Tetragonal Ba10LaMg from first principles

Ba10LaMg was modelled from Ba5Ca (P4/mmm) by replacing 50% of the Ca by La in an ordered pattern, then replacing Ca by Mg.

PBEsol: plane-wave DFT (our DFT code), gave the structure
HSE06: hybrid DFT (our DFT code), relaxed for itself
MACE-MPA-0: machine-learned potential, relaxed for itself

Computing times, on virtual CPUs of a shared AMD EPYC server
Method | k-points | One run
PBEsol (our DFT code) | 5×5×5 | 82 s on 1 CPU
r2SCAN (our DFT code) | 5×5×5 | 80 s on 2 CPUs
HLE17 (VASP) | 5×5×5 | not given
HSE06 (our DFT code) | 5×5×5 | 1.9 min on 16 CPUs
MACE-MPA-0 | n/a | under 1 s on 1 CPU
One run is the wall time to compute the 12-atom cell from scratch, at fixed geometry with those k-points, plus any analysis of its bands, orbitals and charges, which differs between methods.

HSE06 tends to make a metal's bands too wide and its moments too large, so a GGA is often nearer to measurement. The density of states is a broadened average over interpolated bands, and can be 20% or more from the value at the Fermi level itself.

The crystal is tetragonal (I4/mmm). Its primitive cell in extended XYZ format, in Å:
12
Lattice="0 0 -6.3801 0 -6.3801 0 -15.3057 3.19 3.19" pbc="T T T"
La -7.653 -3.19 0
Mg -7.653 0 -3.19
Ba 0 0 0
Ba 0 -3.19 -3.19
Ba -5.615 0 0
Ba -5.615 -3.19 -3.19
Ba -9.691 0 0
Ba -9.691 -3.19 -3.19
Ba -2.86 -3.19 0
Ba -2.786 0 -3.19
Ba -12.446 -3.19 0
Ba -12.52 0 -3.19

At 0 K, PBEsol finds a vibration that is very soft or unstable. In PBEsol it is unstable against its elements.

Formation energy (eV/atom): PBEsol gives 0.064, HSE06 gives 0.066, MACE-MPA-0 gives 0.065
Volume per atom (Å³): PBEsol gives 51.92, HSE06 gives 60.53, MACE-MPA-0 gives 56.20
Bulk modulus (GPa): MACE-MPA-0 gives 12
Density of states within 0.4 eV of E_F (states/eV per atom): PBEsol gives 1.59, HSE06 gives 1.28
Shear modulus (GPa): MACE-MPA-0 gives 6
Debye temperature from elasticity (K): MACE-MPA-0 gives 106

It has no band gap in PBEsol. It has none in HSE06 either.